Relaxed structures: YS

Hydrostatic pressure was applied to YS. The atoms and the lattice relaxed at each pressure.

YS (Fm-3m), at 0.5 GPa, relaxed in PBEsol (VASP):
{"group": "Fm-3m", "cell": {"a": 5.449}, "sites": [["S", "4a", 0, 0, 0], ["Y", "4b", 0, 0, 0.5]]}

YS (Fm-3m), at 0.5 GPa, relaxed in PBE (Quantum ESPRESSO):
{"group": "Fm-3m", "cell": {"a": 5.521}, "sites": [["S", "4a", 0, 0, 0], ["Y", "4b", 0, 0, 0.5]]}

YS (Fm-3m), at 1 GPa, relaxed in PBEsol (VASP):
{"group": "Fm-3m", "cell": {"a": 5.441}, "sites": [["S", "4a", 0, 0, 0], ["Y", "4b", 0, 0, 0.5]]}

YS (Fm-3m), at 1 GPa, relaxed in PBE (Quantum ESPRESSO):
{"group": "Fm-3m", "cell": {"a": 5.512}, "sites": [["S", "4a", 0, 0, 0], ["Y", "4b", 0, 0, 0.5]]}

YS (Fm-3m), at 2 GPa, relaxed in PBEsol (VASP):
{"group": "Fm-3m", "cell": {"a": 5.424}, "sites": [["S", "4a", 0, 0, 0], ["Y", "4b", 0, 0, 0.5]]}

YS (Fm-3m), at 2 GPa, relaxed in PBE (Quantum ESPRESSO):
{"group": "Fm-3m", "cell": {"a": 5.493}, "sites": [["S", "4a", 0, 0, 0], ["Y", "4b", 0, 0, 0.5]]}
